Relaxed structures: InSb

Films of InSb with (110) faces were cut to different thicknesses. Each has the bulk's composition, and bare surfaces. The in-plane lattice was held at the bulk's, and all atoms relaxed.

The (110) surface of InSb (F-43m), 9.3 Å film, relaxed in PBE (VASP):
8
Lattice="6.636 0 0 0 4.6923 0 0 0 20.0098" pbc="T T F"
Sb 1.63 0 6.172
In 2.993 2.346 7.077
In 0.183 0 8.663
Sb 5.149 2.346 8.935
Sb 1.831 0 11.075
In 3.501 2.346 11.346
In 6.31 0 12.933
Sb 4.948 2.346 13.837
